Relaxed structures: AlB3N2P2

In AlB3N2P2, every P atom was replaced by As or Sb. Each began in the structure of AlB3N2P2, and the atoms and the lattice relaxed within its symmetry.

AlB3N2P2 (Pmm2), unstable to distortion according to a learned potential, relaxed in rVV10 (Quantum ESPRESSO):
{"group": "Pmm2", "cell": {"a": 2.818, "b": 6.926, "c": 5.628}, "sites": [["Al", "1d", 0.5, 0.5, 0.5178], ["B", "1a", 0, 0, 0.6357], ["B", "1b", 0, 0.5, 0.1151], ["B", "1c", 0.5, 0, 0.0408], ["N", "1c", 0.5, 0, 0.7643], ["N", "1d", 0.5, 0.5, 0.2092], ["P", "1a", 0, 0, 0.2536], ["P", "1b", 0, 0.5, 0.7968]]}

AlB3N2P2 (Pmm2), unstable to distortion according to a learned potential, relaxed in r2SCAN+rVV10 (VASP):
{"group": "Pmm2", "cell": {"a": 2.786, "b": 6.77, "c": 5.591}, "sites": [["Al", "1d", 0.5, 0.5, 0.5183], ["B", "1a", 0, 0, 0.6347], ["B", "1b", 0, 0.5, 0.1167], ["B", "1c", 0.5, 0, 0.0393], ["N", "1c", 0.5, 0, 0.7628], ["N", "1d", 0.5, 0.5, 0.2109], ["P", "1a", 0, 0, 0.2525], ["P", "1b", 0, 0.5, 0.7982]]}

AlB3N2As2 (Pmm2), unstable to distortion according to a learned potential, relaxed in rVV10 (Quantum ESPRESSO):
{"group": "Pmm2", "cell": {"a": 2.607, "b": 5.509, "c": 7.836}, "sites": [["Al", "1d", 0.5, 0.5, 0.3326], ["As", "1a", 0, 0, 0.3178], ["As", "1b", 0, 0.5, 0.7335], ["B", "1a", 0, 0, 0.8342], ["B", "1b", 0, 0.5, 0.0009], ["B", "1c", 0.5, 0, 0.1044], ["N", "1c", 0.5, 0, 0.9242], ["N", "1d", 0.5, 0.5, 0.0857]]}

AlB3N2As2 (Pmm2), unstable to distortion according to a learned potential, relaxed in r2SCAN+rVV10 (VASP):
{"group": "Pmm2", "cell": {"a": 2.578, "b": 5.294, "c": 7.562}, "sites": [["Al", "1d", 0.5, 0.5, 0.3441], ["As", "1a", 0, 0, 0.3229], ["As", "1b", 0, 0.5, 0.7292], ["B", "1a", 0, 0, 0.8238], ["B", "1b", 0, 0.5, 0.0028], ["B", "1c", 0.5, 0, 0.1027], ["N", "1c", 0.5, 0, 0.9171], ["N", "1d", 0.5, 0.5, 0.0907]]}

AlB3N2Sb2 (Pmm2), unstable to distortion according to a learned potential, relaxed in rVV10 (Quantum ESPRESSO):
{"group": "Pmm2", "cell": {"a": 2.683, "b": 6.341, "c": 8.342}, "sites": [["Al", "1d", 0.5, 0.5, 0.1999], ["B", "1a", 0, 0, 0.899], ["B", "1b", 0, 0.5, 0.8954], ["B", "1c", 0.5, 0, 0.1531], ["N", "1c", 0.5, 0, 0.982], ["N", "1d", 0.5, 0.5, 0.9678], ["Sb", "1a", 0, 0, 0.6223], ["Sb", "1b", 0, 0.5, 0.6137]]}

AlB3N2Sb2 (Pmm2), unstable to distortion according to a learned potential, relaxed in r2SCAN+rVV10 (VASP):
{"group": "Pmm2", "cell": {"a": 2.649, "b": 6.158, "c": 8.138}, "sites": [["Al", "1d", 0.5, 0.5, 0.2007], ["B", "1a", 0, 0, 0.9018], ["B", "1b", 0, 0.5, 0.8918], ["B", "1c", 0.5, 0, 0.1616], ["N", "1c", 0.5, 0, 0.9862], ["N", "1d", 0.5, 0.5, 0.9659], ["Sb", "1a", 0, 0, 0.6195], ["Sb", "1b", 0, 0.5, 0.6058]]}

AlB3N2As2 (Pmm2), held on the lattice of AlB3N2P2, relaxed in rVV10 (Quantum ESPRESSO) (doubtful: this method may have relaxed the cell to another structure than the given one):
{"group": "Pmm2", "cell": {"a": 2.818, "b": 6.926, "c": 5.628}, "sites": [["Al", "1d", 0.5, 0.5, 0.4175], ["As", "1a", 0, 0, 0.3486], ["As", "1b", 0, 0.5, 0.7089], ["B", "1a", 0, 0, 0.7335], ["B", "1b", 0, 0.5, 0.0381], ["B", "1c", 0.5, 0, 0.12], ["N", "1c", 0.5, 0, 0.8525], ["N", "1d", 0.5, 0.5, 0.1141]]}

AlB3N2As2 (Pmm2), held on the lattice of AlB3N2P2, relaxed in r2SCAN+rVV10 (VASP):
{"group": "Pmm2", "cell": {"a": 2.786, "b": 6.767, "c": 5.59}, "sites": [["Al", "1d", 0.5, 0.5, 0.5228], ["As", "1a", 0, 0, 0.2496], ["As", "1b", 0, 0.5, 0.8119], ["B", "1a", 0, 0, 0.6252], ["B", "1b", 0, 0.5, 0.1387], ["B", "1c", 0.5, 0, 0.0147], ["N", "1c", 0.5, 0, 0.7499], ["N", "1d", 0.5, 0.5, 0.2206]]}
